Relaxed structures: Ag2ZnSiSe4

A uniaxial stress strained Ag2ZnSiSe4 along [100]. Positive strain is tensile. The atoms and the rest of the lattice relaxed, so that the only stress is the imposed one.

Ag2ZnSiSe4 (I-4), -1% uniaxial strain along [100], relaxed in PBE (VASP):
{"group": "C2", "cell": {"a": 8.465, "b": 11.088, "c": 5.945, "beta": 134.61}, "sites": [["Ag", "2a", 0, 0.9987, 0], ["Ag", "2b", 0, 0.7505, 0.5], ["Se", "4c", 0.2119, 0.3701, 0.4761], ["Se", "4c", 0.2349, 0.1299, 0.9483], ["Si", "2b", 0, 0.2498, 0.5], ["Zn", "2a", 0, 0.5009, 0]]}

Ag2ZnSiSe4 (I-4), +1% uniaxial strain along [100], relaxed in PBE (VASP):
{"group": "C2", "cell": {"a": 8.522, "b": 10.983, "c": 5.986, "beta": 134.62}, "sites": [["Ag", "2a", 0, 0.9986, 0], ["Ag", "2b", 0, 0.7505, 0.5], ["Se", "4c", 0.2114, 0.3703, 0.947], ["Se", "4c", 0.2345, 0.1297, 0.5215], ["Si", "2b", 0, 0.2498, 0.5], ["Zn", "2a", 0, 0.501, 0]]}

Ag2ZnSiSe4 (I-4), +2% uniaxial strain along [100], relaxed in PBE (VASP):
{"group": "C2", "cell": {"a": 8.551, "b": 10.93, "c": 5.967, "beta": 134.24}, "sites": [["Ag", "2a", 0, 0.9972, 0], ["Ag", "2b", 0, 0.7511, 0.5], ["Se", "4c", 0.2104, 0.3704, 0.9463], ["Se", "4c", 0.2339, 0.1297, 0.5204], ["Si", "2b", 0, 0.2497, 0.5], ["Zn", "2a", 0, 0.502, 0]]}

Ag2ZnSiSe4 (I-4), +2% uniaxial strain along [100], other dimensions held, relaxed in PBE (VASP):
{"group": "C2", "cell": {"a": 8.578, "b": 11.036, "c": 6.005, "beta": 134.43}, "sites": [["Ag", "2a", 0, 0.9981, 0], ["Ag", "2b", 0, 0.7508, 0.5], ["Se", "4c", 0.2103, 0.3701, 0.9455], ["Se", "4c", 0.2338, 0.1299, 0.5213], ["Si", "2b", 0, 0.2498, 0.5], ["Zn", "2a", 0, 0.5013, 0]]}
